Relaxed structures: VCo3

In VCo3, one V atom in 8 was replaced by Zr, Pb or Bi. All runs used one cell of 32 atoms, in which the atoms and the lattice relaxed.

VCo3 (Pm-3m), relaxed in BEEF-vdW (VASP):
{"group": "Pm-3m", "cell": {"a": 3.52}, "sites": [["Co", "3c", 0, 0.5, 0.5], ["V", "1a", 0, 0, 0]]}

Zr substituting for V in VCo3 (Pm-3m), 1 in 8, relaxed in r2SCAN (our DFT code):
{"group": "Pm-3m", "cell": {"a": 7.005}, "sites": [["Co", "12i", 0, 0.2585, 0.2585], ["Co", "12j", 0.2515, 0.2515, 0.5], ["V", "1b", 0.5, 0.5, 0.5], ["V", "3c", 0, 0.5, 0.5], ["V", "3d", 0, 0, 0.5], ["Zr", "1a", 0, 0, 0]]}

Zr substituting for V in VCo3 (Pm-3m), 1 in 8, relaxed in PBEsol (our DFT code):
{"group": "Pm-3m", "cell": {"a": 6.983}, "sites": [["Co", "12i", 0, 0.2584, 0.2584], ["Co", "12j", 0.2515, 0.2515, 0.5], ["V", "1b", 0.5, 0.5, 0.5], ["V", "3c", 0, 0.5, 0.5], ["V", "3d", 0, 0, 0.5], ["Zr", "1a", 0, 0, 0]]}

Zr substituting for V in VCo3 (Pm-3m), 1 in 8, relaxed in BEEF-vdW (VASP):
{"group": "Pm-3m", "cell": {"a": 7.093}, "sites": [["Co", "12i", 0, 0.2585, 0.2585], ["Co", "12j", 0.2516, 0.2516, 0.5], ["V", "1b", 0.5, 0.5, 0.5], ["V", "3c", 0, 0.5, 0.5], ["V", "3d", 0, 0, 0.5], ["Zr", "1a", 0, 0, 0]]}

Zr substituting for V in VCo3 (Pm-3m), 1 in 8, relaxed in r2SCAN+SOC (our DFT code):
{"group": "Pm-3m", "cell": {"a": 7.006}, "sites": [["Co", "12i", 0, 0.2585, 0.2585], ["Co", "12j", 0.2515, 0.2515, 0.5], ["V", "1b", 0.5, 0.5, 0.5], ["V", "3c", 0, 0.5, 0.5], ["V", "3d", 0, 0, 0.5], ["Zr", "1a", 0, 0, 0]]}

Zr substituting for V in VCo3 (Pm-3m), 1 in 8, relaxed in HSE06 (our DFT code):
{"group": "Pm-3m", "cell": {"a": 6.971}, "sites": [["Co", "12i", 0, 0.2582, 0.2582], ["Co", "12j", 0.2509, 0.2509, 0.5], ["V", "1b", 0.5, 0.5, 0.5], ["V", "3c", 0, 0.5, 0.5], ["V", "3d", 0, 0, 0.5], ["Zr", "1a", 0, 0, 0]]}

Zr substituting for V in VCo3 (Pm-3m), 1 in 8, relaxed in HISS (our DFT code):
{"group": "Pm-3m", "cell": {"a": 6.933}, "sites": [["Co", "12i", 0, 0.2582, 0.2582], ["Co", "12j", 0.2508, 0.2508, 0.5], ["V", "1b", 0.5, 0.5, 0.5], ["V", "3c", 0, 0.5, 0.5], ["V", "3d", 0, 0, 0.5], ["Zr", "1a", 0, 0, 0]]}

Pb substituting for V in VCo3 (Pm-3m), 1 in 8, relaxed in r2SCAN (our DFT code):
{"group": "Pm-3m", "cell": {"a": 7.018}, "sites": [["Co", "12i", 0, 0.2601, 0.2601], ["Co", "12j", 0.2516, 0.2516, 0.5], ["Pb", "1a", 0, 0, 0], ["V", "1b", 0.5, 0.5, 0.5], ["V", "3c", 0, 0.5, 0.5], ["V", "3d", 0, 0, 0.5]]}

Pb substituting for V in VCo3 (Pm-3m), 1 in 8, relaxed in PBEsol (our DFT code):
{"group": "Pm-3m", "cell": {"a": 6.998}, "sites": [["Co", "12i", 0, 0.2601, 0.2601], ["Co", "12j", 0.2516, 0.2516, 0.5], ["Pb", "1a", 0, 0, 0], ["V", "1b", 0.5, 0.5, 0.5], ["V", "3c", 0, 0.5, 0.5], ["V", "3d", 0, 0, 0.5]]}

Pb substituting for V in VCo3 (Pm-3m), 1 in 8, relaxed in BEEF-vdW (VASP):
{"group": "Pm-3m", "cell": {"a": 7.11}, "sites": [["Co", "12i", 0, 0.2605, 0.2605], ["Co", "12j", 0.2516, 0.2516, 0.5], ["Pb", "1a", 0, 0, 0], ["V", "1b", 0.5, 0.5, 0.5], ["V", "3c", 0, 0.5, 0.5], ["V", "3d", 0, 0, 0.5]]}

Pb substituting for V in VCo3 (Pm-3m), 1 in 8, relaxed in r2SCAN+SOC (our DFT code):
{"group": "Pm-3m", "cell": {"a": 7.018}, "sites": [["Co", "12i", 0, 0.26, 0.26], ["Co", "12j", 0.2516, 0.2516, 0.5], ["Pb", "1a", 0, 0, 0], ["V", "1b", 0.5, 0.5, 0.5], ["V", "3c", 0, 0.5, 0.5], ["V", "3d", 0, 0, 0.5]]}

Pb substituting for V in VCo3 (Pm-3m), 1 in 8, relaxed in HSE06 (our DFT code):
{"group": "Pm-3m", "cell": {"a": 6.984}, "sites": [["Co", "12i", 0, 0.2604, 0.2604], ["Co", "12j", 0.2512, 0.2512, 0.5], ["Pb", "1a", 0, 0, 0], ["V", "1b", 0.5, 0.5, 0.5], ["V", "3c", 0, 0.5, 0.5], ["V", "3d", 0, 0, 0.5]]}

Pb substituting for V in VCo3 (Pm-3m), 1 in 8, relaxed in HISS (our DFT code):
{"group": "Pm-3m", "cell": {"a": 6.944}, "sites": [["Co", "12i", 0, 0.2602, 0.2602], ["Co", "12j", 0.2512, 0.2512, 0.5], ["Pb", "1a", 0, 0, 0], ["V", "1b", 0.5, 0.5, 0.5], ["V", "3c", 0, 0.5, 0.5], ["V", "3d", 0, 0, 0.5]]}

Bi substituting for V in VCo3 (Pm-3m), 1 in 8, relaxed in r2SCAN (our DFT code):
{"group": "Pm-3m", "cell": {"a": 7.021}, "sites": [["Bi", "1a", 0, 0, 0], ["Co", "12i", 0, 0.2603, 0.2603], ["Co", "12j", 0.2515, 0.2515, 0.5], ["V", "1b", 0.5, 0.5, 0.5], ["V", "3c", 0, 0.5, 0.5], ["V", "3d", 0, 0, 0.5]]}

Bi substituting for V in VCo3 (Pm-3m), 1 in 8, relaxed in PBEsol (our DFT code):
{"group": "Pm-3m", "cell": {"a": 6.999}, "sites": [["Bi", "1a", 0, 0, 0], ["Co", "12i", 0, 0.2602, 0.2602], ["Co", "12j", 0.2515, 0.2515, 0.5], ["V", "1b", 0.5, 0.5, 0.5], ["V", "3c", 0, 0.5, 0.5], ["V", "3d", 0, 0, 0.5]]}

Bi substituting for V in VCo3 (Pm-3m), 1 in 8, relaxed in BEEF-vdW (VASP):
{"group": "Pm-3m", "cell": {"a": 7.113}, "sites": [["Bi", "1a", 0, 0, 0], ["Co", "12i", 0, 0.2606, 0.2606], ["Co", "12j", 0.2515, 0.2515, 0.5], ["V", "1b", 0.5, 0.5, 0.5], ["V", "3c", 0, 0.5, 0.5], ["V", "3d", 0, 0, 0.5]]}

Bi substituting for V in VCo3 (Pm-3m), 1 in 8, relaxed in r2SCAN+SOC (our DFT code):
{"group": "Pm-3m", "cell": {"a": 7.022}, "sites": [["Bi", "1a", 0, 0, 0], ["Co", "12i", 0, 0.2603, 0.2603], ["Co", "12j", 0.2515, 0.2515, 0.5], ["V", "1b", 0.5, 0.5, 0.5], ["V", "3c", 0, 0.5, 0.5], ["V", "3d", 0, 0, 0.5]]}

Bi substituting for V in VCo3 (Pm-3m), 1 in 8, relaxed in HSE06 (our DFT code):
{"group": "Pm-3m", "cell": {"a": 6.984}, "sites": [["Bi", "1a", 0, 0, 0], ["Co", "12i", 0, 0.2603, 0.2603], ["Co", "12j", 0.251, 0.251, 0.5], ["V", "1b", 0.5, 0.5, 0.5], ["V", "3c", 0, 0.5, 0.5], ["V", "3d", 0, 0, 0.5]]}

Bi substituting for V in VCo3 (Pm-3m), 1 in 8, relaxed in HISS (our DFT code):
{"group": "Pm-3m", "cell": {"a": 6.945}, "sites": [["Bi", "1a", 0, 0, 0], ["Co", "12i", 0, 0.2601, 0.2601], ["Co", "12j", 0.251, 0.251, 0.5], ["V", "1b", 0.5, 0.5, 0.5], ["V", "3c", 0, 0.5, 0.5], ["V", "3d", 0, 0, 0.5]]}
